Relaxed structures: Mo2SeTe3

One point defect at a time was put into Mo2SeTe3: Se vacancy; Mo-on-Te antisite (site 3 of 3). The perfect cell has 24 atoms. Its lattice was held, and the atoms relaxed.

A neutral Mo-on-Te antisite (site 3 of 3) in Mo2SeTe3 (P3m1), 24-atom cell, relaxed in rev-vdW-DF2 (VASP):
{"group": "P3m1", "cell": {"a": 6.951, "c": 13.793}, "sites": [["Mo", "1a", 0, 0, 0.7499], ["Mo", "1b", "1/3", "2/3", 0.261], ["Mo", "1b", "1/3", "2/3", 0.8634], ["Mo", "3d", 0.0182, 0.5091, 0.751], ["Mo", "3d", 0.3317, 0.1659, 0.2587], ["Se", "1a", 0, 0, 0.3758], ["Se", "3d", 0.501, 0.0019, 0.3757], ["Te", "1a", 0, 0, 0.1241], ["Te", "1b", "1/3", "2/3", 0.6043], ["Te", "3d", 0.0029, 0.5014, 0.1253], ["Te", "3d", 0.3314, 0.1657, 0.6138], ["Te", "3d", 0.3333, 0.1666, 0.8826]]}
